Relaxed structures: YTi2Ir2

Films of YTi2Ir2 with (100) faces were cut to different thicknesses. Each has the bulk's composition, and bare surfaces. Indices refer to the conventional cell of the ordered crystal (I4/mmm). The in-plane lattice was held at the bulk's, and all atoms relaxed.

YTi2Ir2 (I4/mmm), relaxed in r2SCAN+SOC:
{"group": "I4/mmm", "cell": {"a": 4.223, "c": 10.742}, "sites": [["Ir", "4e", 0, 0, 0.381], ["Ti", "4d", 0, 0.5, 0.25], ["Y", "2a", 0, 0, 0]]}

The (100) surface of YTi2Ir2 (I4/mmm), 4.2 Å film, relaxed in r2SCAN:
10
Lattice="10.7191 0 0 0 4.2307 0 0 0 15.0982" pbc="T T F"
Ti 2.635 0 6.451
Ti 8.085 0 6.451
Ir 1.292 2.115 6.79
Y 5.36 2.115 6.786
Ir 9.427 2.115 6.79
Y 0 0 8.312
Ir 4.068 0 8.308
Ir 6.651 0 8.308
Ti 2.725 2.115 8.647
Ti 7.994 2.115 8.647

The (100) surface of YTi2Ir2 (I4/mmm), 4.2 Å film, relaxed in PBEsol:
10
Lattice="10.6558 0 0 0 4.1958 0 0 0 15.0982" pbc="T T F"
Ti 2.643 0 6.458
Ti 8.013 0 6.458
Ir 1.288 2.098 6.761
Y 5.328 2.098 6.834
Ir 9.367 2.098 6.761
Y 0 0 8.265
Ir 4.039 0 8.337
Ir 6.616 0 8.337
Ti 2.685 2.098 8.64
Ti 7.971 2.098 8.64

The (100) surface of YTi2Ir2 (I4/mmm), 4.2 Å film, relaxed in r2SCAN+SOC:
10
Lattice="10.7411 0 0 0 4.2234 0 0 0 15.0982" pbc="T T F"
Ti 2.636 0 6.455
Ti 8.105 0 6.455
Ir 1.29 2.112 6.791
Y 5.371 2.112 6.782
Ir 9.451 2.112 6.791
Y 0 0 8.316
Ir 4.081 0 8.308
Ir 6.66 0 8.308
Ti 2.734 2.112 8.643
Ti 8.007 2.112 8.643

The (100) surface of YTi2Ir2 (I4/mmm), 6.3 Å film, relaxed in r2SCAN:
15
Lattice="10.7191 0 0 0 4.2307 0 0 0 17.1964" pbc="T T F"
Ti 2.632 0 6.511
Ti 8.087 0 6.511
Ir 1.285 2.115 6.584
Ir 9.434 2.115 6.584
Y 5.36 2.115 6.878
Y 0 0 8.598
Ir 3.984 0 8.598
Ir 6.735 0 8.598
Ti 2.555 2.115 8.598
Ti 8.164 2.115 8.598
Y 5.36 2.115 10.319
Ir 1.285 2.115 10.613
Ir 9.434 2.115 10.613
Ti 2.632 0 10.685
Ti 8.087 0 10.685

The (100) surface of YTi2Ir2 (I4/mmm), 6.3 Å film, relaxed in PBEsol:
15
Lattice="10.6558 0 0 0 4.1958 0 0 0 17.1964" pbc="T T F"
Ti 2.623 0 6.514
Ti 8.033 0 6.514
Ir 1.276 2.098 6.596
Ir 9.38 2.098 6.596
Y 5.328 2.098 6.894
Y 0 0 8.598
Ir 3.97 0 8.598
Ir 6.685 0 8.598
Ti 2.545 2.098 8.598
Ti 8.111 2.098 8.598
Y 5.328 2.098 10.302
Ir 1.276 2.098 10.601
Ir 9.38 2.098 10.601
Ti 2.623 0 10.683
Ti 8.033 0 10.683

The (100) surface of YTi2Ir2 (I4/mmm), 6.3 Å film, relaxed in r2SCAN+SOC:
15
Lattice="10.7411 0 0 0 4.2234 0 0 0 17.1964" pbc="T T F"
Ti 2.633 0 6.512
Ti 8.109 0 6.512
Ir 1.28 2.112 6.585
Ir 9.461 2.112 6.585
Y 5.371 2.112 6.87
Y 0 0 8.598
Ir 4.002 0 8.598
Ir 6.739 0 8.598
Ti 2.563 2.112 8.598
Ti 8.178 2.112 8.598
Y 5.371 2.112 10.326
Ir 1.28 2.112 10.612
Ir 9.461 2.112 10.612
Ti 2.633 0 10.685
Ti 8.109 0 10.685

The (100) surface of YTi2Ir2 (I4/mmm), 8.4 Å film, relaxed in r2SCAN:
20
Lattice="10.7191 0 0 0 4.2307 0 0 0 19.2946" pbc="T T F"
Ti 2.606 0 6.474
Ti 8.114 0 6.474
Ir 1.268 2.115 6.635
Ir 9.451 2.115 6.635
Y 5.36 2.115 6.89
Ir 4.038 0 8.466
Ir 6.681 0 8.466
Y 0 0 8.568
Ti 2.607 2.115 8.585
Ti 8.112 2.115 8.585
Ti 2.753 0 10.71
Ti 7.967 0 10.71
Y 5.36 2.115 10.727
Ir 1.322 2.115 10.829
Ir 9.397 2.115 10.829
Y 0 0 12.405
Ir 4.092 0 12.66
Ir 6.627 0 12.66
Ti 2.754 2.115 12.821
Ti 7.965 2.115 12.821

The (100) surface of YTi2Ir2 (I4/mmm), 8.4 Å film, relaxed in PBEsol:
20
Lattice="10.6558 0 0 0 4.1958 0 0 0 19.2946" pbc="T T F"
Ti 2.605 0 6.489
Ti 8.051 0 6.489
Ir 1.263 2.098 6.645
Ir 9.393 2.098 6.645
Y 5.328 2.098 6.913
Ir 4.017 0 8.486
Ir 6.638 0 8.486
Y 0 0 8.554
Ti 2.595 2.098 8.592
Ti 8.061 2.098 8.592
Ti 2.733 0 10.702
Ti 7.923 0 10.702
Y 5.328 2.098 10.741
Ir 1.311 2.098 10.808
Ir 9.345 2.098 10.808
Y 0 0 12.381
Ir 4.065 0 12.649
Ir 6.591 0 12.649
Ti 2.723 2.098 12.805
Ti 7.933 2.098 12.805

The (100) surface of YTi2Ir2 (I4/mmm), 8.4 Å film, relaxed in r2SCAN+SOC:
20
Lattice="10.7411 0 0 0 4.2234 0 0 0 19.2946" pbc="T T F"
Ti 2.609 0 6.476
Ti 8.132 0 6.476
Ir 1.266 2.112 6.638
Ir 9.475 2.112 6.638
Y 5.371 2.112 6.886
Ir 4.052 0 8.467
Ir 6.689 0 8.467
Y 0 0 8.561
Ti 2.617 2.112 8.585
Ti 8.124 2.112 8.585
Ti 2.753 0 10.709
Ti 7.988 0 10.709
Y 5.371 2.112 10.733
Ir 1.318 2.112 10.827
Ir 9.423 2.112 10.827
Y 0 0 12.408
Ir 4.105 0 12.657
Ir 6.637 0 12.657
Ti 2.762 2.112 12.819
Ti 7.98 2.112 12.819
